Relaxed structures: Mg2InAl3O8

In Mg2InAl3O8, one Al atom in 6 (4-fold site) was replaced by Si, Sc or Co. All runs used one cell of 28 atoms, in which the atoms and the lattice relaxed.

Si substituting for Al (4-fold site) in Mg2InAl3O8 (C2/m), 1 in 6, relaxed in r2SCAN (VASP):
28
Lattice="0 -5.8136 0 -5.0473 2.9068 -0.0068 -3.3266 0 -9.7325" pbc="T T T"
O -6.659 0 -8.454
O -4.265 -4.317 -8.404
O -6.676 -2.907 -8.444
O -4.265 -1.496 -8.404
Al -3.367 0 -7.822
Al -5.093 -2.907 -7.377
Si -6.693 0 -6.792
O -5.837 -1.366 -6.275
O -5.837 1.366 -6.275
O -3.23 -2.907 -6.2
O -3.41 0 -6.049
In -6.673 -2.907 -4.865
Mg -4.169 -1.44 -4.844
Mg -4.169 1.44 -4.844
O -4.907 -2.907 -3.657
O -4.976 0 -3.559
O -2.57 -4.401 -3.519
O -2.57 -1.412 -3.519
Al -1.671 -2.907 -2.974
Al -3.347 0 -2.436
Al -5.033 -2.907 -1.882
O -4.13 -1.415 -1.312
O -1.726 0 -1.271
O -4.13 1.415 -1.312
O -1.757 -2.907 -1.194
Mg -2.532 -4.357 -0.025
In -0.02 -2.907 -0.016
Mg -2.532 -1.457 -0.025

Si substituting for Al (4-fold site) in Mg2InAl3O8 (C2/m), 1 in 6, relaxed in PBEsol (VASP):
28
Lattice="0 -5.8315 0 -5.0557 2.9158 -0.004 -3.3267 0 -9.7458" pbc="T T T"
O -6.673 -2.916 -8.453
O -6.663 0 -8.461
O -4.264 -4.331 -8.415
O -4.264 -1.501 -8.415
Al -3.358 0 -7.837
Al -5.083 -2.916 -7.382
Si -6.703 0 -6.791
O -5.841 -1.377 -6.267
O -5.841 1.377 -6.267
O -3.242 -2.916 -6.204
O -3.41 0 -6.056
In -6.688 -2.916 -4.869
Mg -4.176 -1.443 -4.851
Mg -4.176 1.443 -4.851
O -4.922 -2.916 -3.673
O -4.98 0 -3.563
O -2.573 -4.416 -3.528
O -2.573 -1.415 -3.528
Al -1.669 -2.916 -2.98
Al -3.353 0 -2.438
Al -5.049 -2.916 -1.887
O -4.138 -1.42 -1.314
O -1.735 0 -1.275
O -4.138 1.42 -1.314
O -1.761 -2.916 -1.195
Mg -2.536 -4.37 -0.022
In -0.019 -2.916 -0.019
Mg -2.536 -1.462 -0.022

Sc substituting for Al (4-fold site) in Mg2InAl3O8 (C2/m), 1 in 6, relaxed in r2SCAN (VASP):
28
Lattice="0 -5.8413 0 -5.105 2.9207 0.0181 -3.3166 0 -9.7554" pbc="T T T"
O -6.652 0 -8.74
O -4.227 -4.341 -8.411
O -6.678 -2.921 -8.424
O -4.227 -1.5 -8.411
Al -3.317 0 -7.847
Al -5.03 -2.921 -7.263
Sc -6.771 0 -6.786
O -3.519 -2.921 -6.104
O -5.773 -1.585 -6.141
O -3.395 0 -6.059
O -5.773 1.585 -6.141
Mg -4.218 -1.47 -4.836
In -1.656 0 -4.841
Mg -4.218 1.47 -4.836
O -5.021 -2.921 -3.642
O -5.031 0 -3.558
O -2.589 -4.411 -3.539
O -2.589 -1.431 -3.539
Al -1.667 -2.921 -2.981
Al -3.387 0 -2.426
Al -5.102 -2.921 -1.884
O -4.187 -1.429 -1.335
O -1.736 0 -1.325
O -4.187 1.429 -1.335
O -1.757 -2.921 -1.2
Mg -2.548 -4.371 -0.033
In -0.02 -2.921 -0.037
Mg -2.548 -1.471 -0.033

Sc substituting for Al (4-fold site) in Mg2InAl3O8 (C2/m), 1 in 6, relaxed in PBEsol (VASP):
28
Lattice="0 -5.8518 0 -5.1101 2.9259 0.0174 -3.3213 0 -9.7715" pbc="T T T"
O -6.663 0 -8.741
O -4.234 -4.349 -8.428
O -6.681 -2.926 -8.441
O -4.234 -1.503 -8.428
Al -3.316 0 -7.861
Al -5.038 -2.926 -7.281
Sc -6.783 0 -6.794
O -5.786 -1.583 -6.155
O -5.786 1.583 -6.155
O -3.52 -2.926 -6.12
O -3.401 0 -6.066
In -1.658 0 -4.852
Mg -4.222 -1.472 -4.847
Mg -4.222 1.472 -4.847
O -5.026 -2.926 -3.654
O -5.03 0 -3.566
O -2.59 -4.419 -3.546
O -2.59 -1.433 -3.546
Al -1.662 -2.926 -2.985
Al -3.389 0 -2.431
Al -5.113 -2.926 -1.888
O -4.191 -1.431 -1.335
O -1.744 0 -1.324
O -4.191 1.431 -1.335
O -1.759 -2.926 -1.198
Mg -2.55 -4.379 -0.03
In -0.018 -2.926 -0.034
Mg -2.55 -1.473 -0.03

Co substituting for Al (4-fold site) in Mg2InAl3O8 (C2/m), 1 in 6, spin-polarized, relaxed in r2SCAN (VASP):
28
Lattice="0 -5.8029 0 -5.0624 2.9015 0.0317 -3.2626 0 -9.6828" pbc="T T T"
O -6.538 0 -8.537
O -4.171 -4.306 -8.352
O -6.61 -2.901 -8.383
O -4.171 -1.497 -8.352
Al -3.278 0 -7.785
Al -5.009 -2.901 -7.247
Co -6.747 0 -6.716
O -3.414 -2.901 -6.076
O -5.74 -1.536 -6.128
O -5.74 1.536 -6.128
O -3.372 0 -6.009
Mg -4.183 -1.442 -4.805
In -1.636 0 -4.837
Mg -4.183 1.442 -4.805
O -4.965 -2.901 -3.618
O -2.558 -4.388 -3.51
O -2.558 -1.415 -3.51
O -4.974 0 -3.519
Al -1.644 -2.901 -2.962
Al -3.342 0 -2.404
Al -5.046 -2.901 -1.851
O -4.132 -1.415 -1.297
O -1.713 0 -1.287
O -4.132 1.415 -1.297
O -1.722 -2.901 -1.185
Mg -2.511 -4.342 -0.009
Mg -2.511 -1.461 -0.009
In -5.054 0 0.028

Co substituting for Al (4-fold site) in Mg2InAl3O8 (C2/m), 1 in 6, spin-polarized, relaxed in PBEsol (VASP):
28
Lattice="0 -5.8088 0 -5.0735 2.9044 0.0201 -3.2921 0 -9.7121" pbc="T T T"
O -6.606 0 -8.561
O -4.209 -4.32 -8.388
O -6.632 -2.904 -8.412
O -4.209 -1.489 -8.388
Al -3.291 0 -7.81
Al -5.017 -2.904 -7.283
Co -6.742 0 -6.722
O -5.767 -1.53 -6.155
O -5.767 1.53 -6.155
O -3.444 -2.904 -6.121
O -3.387 0 -6.026
Mg -4.191 -1.449 -4.828
In -1.648 0 -4.849
Mg -4.191 1.449 -4.828
O -4.984 -2.904 -3.643
O -2.569 -4.391 -3.525
O -2.569 -1.418 -3.525
O -4.984 0 -3.541
Al -1.645 -2.904 -2.97
Al -3.358 0 -2.416
Al -5.074 -2.904 -1.869
O -4.15 -1.418 -1.311
O -1.734 0 -1.295
O -4.15 1.418 -1.311
O -1.734 -2.904 -1.188
Mg -2.528 -4.348 -0.007
Mg -2.528 -1.461 -0.007
In -5.074 0 0.014
